Relaxed structures: Zr2Sn2SSe7

A uniaxial stress strained a sheet of Zr2Sn2SSe7 in its plane, at right angles to a shortest lattice vector. Positive strain is tensile. The atoms and the rest of the lattice relaxed, so that the only stress is the imposed one.

A sheet of Zr2Sn2SSe7, relaxed in PBEsol (VASP):
12
Lattice="6.6473 -3.7006 0 0 7.4012 0 0 0 16.2087" pbc="T T F"
Se 5.648 -1.854 6.521
Se 2.08 0 6.515
Se 5.648 1.854 6.521
Se 2.133 3.701 6.483
Sn 3.363 -1.845 7.984
Sn 3.363 1.845 7.984
Zr 0.01 3.701 8.209
Zr 6.589 3.701 8.282
S 4.379 3.701 9.49
Se 4.402 0 9.665
Se 1.134 1.857 9.737
Se 1.134 5.544 9.737

A sheet of Zr2Sn2SSe7, -1.2% uniaxial strain in its plane, at right angles to a shortest lattice vector, relaxed in PBEsol (VASP):
12
Lattice="6.5686 -3.7186 0 0 7.4371 0 0 0 16.2087" pbc="T T F"
Se 5.588 -1.865 6.518
Se 2.066 0 6.506
Se 5.588 1.865 6.518
Se 2.119 3.719 6.471
Sn 3.318 -1.853 7.987
Sn 3.318 1.853 7.987
Zr 0.013 3.719 8.203
Zr 6.513 3.719 8.281
S 4.317 3.719 9.499
Se 4.342 0 9.671
Se 1.114 1.867 9.743
Se 1.114 5.57 9.743

A sheet of Zr2Sn2SSe7, +1.2% uniaxial strain in its plane, at right angles to a shortest lattice vector, relaxed in PBEsol (VASP):
12
Lattice="6.7281 -3.6849 0 0 7.3698 0 0 0 16.2087" pbc="T T F"
Se 5.709 -1.845 6.524
Se 2.096 0 6.526
Se 5.709 1.845 6.524
Se 2.15 3.685 6.494
Sn 3.408 -1.837 7.983
Sn 3.408 1.837 7.983
Zr 0.009 3.685 8.211
Zr 6.667 3.685 8.281
S 4.443 3.685 9.483
Se 4.465 0 9.658
Se 1.152 1.848 9.73
Se 1.152 5.522 9.73

A sheet of Zr2Sn2SSe7, +2.4% uniaxial strain in its plane, at right angles to a shortest lattice vector, relaxed in PBEsol (VASP):
12
Lattice="6.8079 -3.6723 0 0 7.3447 0 0 0 16.2087" pbc="T T F"
Se 5.771 -1.838 6.527
Se 2.116 0 6.538
Se 5.771 1.838 6.527
Se 2.172 3.672 6.506
Sn 3.451 -1.831 7.985
Sn 3.451 1.831 7.985
Zr 0.008 3.672 8.21
Zr 6.743 3.672 8.279
S 4.504 3.672 9.475
Se 4.526 0 9.651
Se 1.166 1.84 9.722
Se 1.166 5.504 9.722

A sheet of Zr2Sn2SSe7, +2.4% uniaxial strain in its plane, at right angles to a shortest lattice vector, other dimensions held, relaxed in PBEsol (VASP):
12
Lattice="6.8079 -3.6997 0 0 7.3993 0 0 0 16.2087" pbc="T T F"
Se 5.776 -1.851 6.534
Se 2.121 0 6.542
Se 5.776 1.851 6.534
Se 2.176 3.7 6.511
Sn 3.453 -1.845 7.981
Sn 3.453 1.845 7.981
Zr 0.009 3.7 8.214
Zr 6.742 3.7 8.282
S 4.499 3.7 9.469
Se 4.52 0 9.645
Se 1.162 1.854 9.715
Se 1.162 5.546 9.715
